Relaxed structures: Sr2NiH4

In Sr2NiH4, a fraction x of the Sr atoms was replaced by Ba. Every composition used one cell of 14 atoms with 4 of these sites, and the atoms and the lattice relaxed.

Sr2NiH4 (I4/mmm), relaxed in PBEsol (GPAW):
{"group": "I4/mmm", "cell": {"a": 3.722, "c": 13.926}, "sites": [["H", "4d", 0, 0.5, 0.25], ["H", "4e", 0, 0, 0.1108], ["Ni", "2a", 0, 0, 0], ["Sr", "4e", 0, 0, 0.3568]]}

Sr2NiH4 (I4/mmm), relaxed in vdW-DF3-opt2 (Quantum ESPRESSO):
{"group": "I4/mmm", "cell": {"a": 3.739, "c": 14.02}, "sites": [["H", "4d", 0, 0.5, 0.25], ["H", "4e", 0, 0, 0.1103], ["Ni", "2a", 0, 0, 0], ["Sr", "4e", 0, 0, 0.3563]]}

BaSr3Ni2H8 (Amm2), relaxed in PBEsol (GPAW) (doubtful: two programs disagree under PBEsol):
{"group": "Amm2", "cell": {"a": 5.364, "b": 5.362, "c": 14.048}, "sites": [["Ba", "2a", 0, 0, 0.366], ["H", "2a", 0, 0, 0.1106], ["H", "2a", 0, 0, 0.8906], ["H", "2b", 0.5, 0, 0.391], ["H", "2b", 0.5, 0, 0.6109], ["H", "8f", 0.2532, 0.2486, 0.7474], ["Ni", "2a", 0, 0, 0.0011], ["Ni", "2b", 0.5, 0, 0.5013], ["Sr", "2a", 0, 0, 0.6447], ["Sr", "2b", 0.5, 0, 0.1415], ["Sr", "2b", 0.5, 0, 0.8528]]}

BaSr3Ni2H8 (Amm2), relaxed in r2SCAN (VASP) (doubtful: two programs disagree under PBEsol):
{"group": "Amm2", "cell": {"a": 5.429, "b": 5.427, "c": 14.304}, "sites": [["Ba", "2a", 0, 0, 0.6348], ["H", "2a", 0, 0, 0.1068], ["H", "2a", 0, 0, 0.8919], ["H", "2b", 0.5, 0, 0.3921], ["H", "2b", 0.5, 0, 0.6069], ["H", "8f", 0.2533, 0.2479, 0.2525], ["Ni", "2a", 0, 0, 0.999], ["Ni", "2b", 0.5, 0, 0.4991], ["Sr", "2a", 0, 0, 0.354], ["Sr", "2b", 0.5, 0, 0.1485], ["Sr", "2b", 0.5, 0, 0.857]]}

BaSr3Ni2H8 (Amm2), relaxed in vdW-DF3-opt2 (Quantum ESPRESSO):
{"group": "Amm2", "cell": {"a": 5.395, "b": 5.393, "c": 14.153}, "sites": [["Ba", "2a", 0, 0, 0.6344], ["H", "2a", 0, 0, 0.1085], ["H", "2a", 0, 0, 0.8895], ["H", "2b", 0.5, 0, 0.3897], ["H", "2b", 0.5, 0, 0.6085], ["H", "8f", 0.2538, 0.2477, 0.2529], ["Ni", "2a", 0, 0, 0.9985], ["Ni", "2b", 0.5, 0, 0.4987], ["Sr", "2a", 0, 0, 0.3548], ["Sr", "2b", 0.5, 0, 0.148], ["Sr", "2b", 0.5, 0, 0.8579]]}

BaSrNiH4 (Cmcm), relaxed in PBEsol (GPAW) (doubtful: two programs disagree under PBEsol):
{"group": "Cmcm", "cell": {"a": 5.462, "b": 14.17, "c": 5.455}, "sites": [["Ba", "4c", 0, 0.3826, 0.25], ["H", "4c", 0, 0.1407, 0.75], ["H", "4c", 0, 0.359, 0.75], ["H", "8e", 0.2461, 0, 0], ["Ni", "4c", 0, 0.2499, 0.75], ["Sr", "4c", 0, 0.1013, 0.25]]}

BaSrNiH4 (Cmcm), relaxed in r2SCAN (VASP) (doubtful: two programs disagree under PBEsol):
{"group": "Cmcm", "cell": {"a": 5.532, "b": 14.434, "c": 5.524}, "sites": [["Ba", "4c", 0, 0.3838, 0.25], ["H", "4c", 0, 0.1435, 0.75], ["H", "4c", 0, 0.3568, 0.75], ["H", "8e", 0.2448, 0, 0], ["Ni", "4c", 0, 0.2502, 0.75], ["Sr", "4c", 0, 0.0999, 0.25]]}

BaSrNiH4 (Cmcm), relaxed in vdW-DF3-opt2 (Quantum ESPRESSO):
{"group": "Cmcm", "cell": {"a": 5.5, "b": 14.28, "c": 5.493}, "sites": [["Ba", "4c", 0, 0.3831, 0.25], ["H", "4c", 0, 0.1416, 0.75], ["H", "4c", 0, 0.3589, 0.75], ["H", "8e", 0.2443, 0, 0], ["Ni", "4c", 0, 0.2502, 0.75], ["Sr", "4c", 0, 0.1006, 0.25]]}

Ba3SrNi2H8 (Amm2), relaxed in PBEsol (GPAW) (doubtful: two programs disagree under PBEsol):
{"group": "Amm2", "cell": {"a": 5.536, "b": 5.533, "c": 14.327}, "sites": [["Ba", "2a", 0, 0, 0.3607], ["Ba", "2a", 0, 0, 0.6339], ["Ba", "2b", 0.5, 0, 0.8637], ["H", "2a", 0, 0, 0.1089], ["H", "2a", 0, 0, 0.8927], ["H", "2b", 0.5, 0, 0.3927], ["H", "2b", 0.5, 0, 0.6087], ["H", "8f", 0.2539, 0.2477, 0.2474], ["Ni", "2a", 0, 0, 0.0012], ["Ni", "2b", 0.5, 0, 0.5011], ["Sr", "2b", 0.5, 0, 0.1469]]}

Ba3SrNi2H8 (Amm2), relaxed in r2SCAN (VASP) (doubtful: two programs disagree under PBEsol):
{"group": "Amm2", "cell": {"a": 5.607, "b": 5.604, "c": 14.593}, "sites": [["Ba", "2a", 0, 0, 0.3651], ["Ba", "2a", 0, 0, 0.6407], ["Ba", "2b", 0.5, 0, 0.138], ["H", "2a", 0, 0, 0.1048], ["H", "2a", 0, 0, 0.8935], ["H", "2b", 0.5, 0, 0.3934], ["H", "2b", 0.5, 0, 0.6045], ["H", "8f", 0.254, 0.2469, 0.7527], ["Ni", "2a", 0, 0, 0.9988], ["Ni", "2b", 0.5, 0, 0.4986], ["Sr", "2b", 0.5, 0, 0.8517]]}

Ba3SrNi2H8 (Amm2), relaxed in vdW-DF3-opt2 (Quantum ESPRESSO):
{"group": "Amm2", "cell": {"a": 5.577, "b": 5.574, "c": 14.444}, "sites": [["Ba", "2a", 0, 0, 0.3655], ["Ba", "2a", 0, 0, 0.6398], ["Ba", "2b", 0.5, 0, 0.1368], ["H", "2a", 0, 0, 0.1069], ["H", "2a", 0, 0, 0.8918], ["H", "2b", 0.5, 0, 0.3915], ["H", "2b", 0.5, 0, 0.6065], ["H", "8f", 0.2546, 0.2467, 0.7528], ["Ni", "2a", 0, 0, 0.999], ["Ni", "2b", 0.5, 0, 0.4986], ["Sr", "2b", 0.5, 0, 0.8524]]}

Ba2NiH4 (I4/mmm), relaxed in HSE06 (VASP) (doubtful: two programs disagree under PBEsol):
{"group": "I4/mmm", "cell": {"a": 4.016, "c": 14.791}, "sites": [["Ba", "4e", 0, 0, 0.3598], ["H", "4d", 0, 0.5, 0.25], ["H", "4e", 0, 0, 0.105], ["Ni", "2a", 0, 0, 0]]}

Ba2NiH4 (I4/mmm), relaxed in PBEsol (GPAW) (doubtful: two programs disagree under PBEsol):
{"group": "I4/mmm", "cell": {"a": 3.966, "c": 14.481}, "sites": [["Ba", "4e", 0, 0, 0.3624], ["H", "4d", 0, 0.5, 0.25], ["H", "4e", 0, 0, 0.107], ["Ni", "2a", 0, 0, 0]]}

Ba2NiH4 (I4/mmm), relaxed in r2SCAN (VASP) (doubtful: two programs disagree under PBEsol):
{"group": "I4/mmm", "cell": {"a": 4.019, "c": 14.746}, "sites": [["Ba", "4e", 0, 0, 0.361], ["H", "4d", 0, 0.5, 0.25], ["H", "4e", 0, 0, 0.1046], ["Ni", "2a", 0, 0, 0]]}

Ba2NiH4 (I4/mmm), relaxed in vdW-DF3-opt2 (Quantum ESPRESSO):
{"group": "I4/mmm", "cell": {"a": 3.997, "c": 14.601}, "sites": [["Ba", "4e", 0, 0, 0.3619], ["H", "4d", 0, 0.5, 0.25], ["H", "4e", 0, 0, 0.1065], ["Ni", "2a", 0, 0, 0]]}
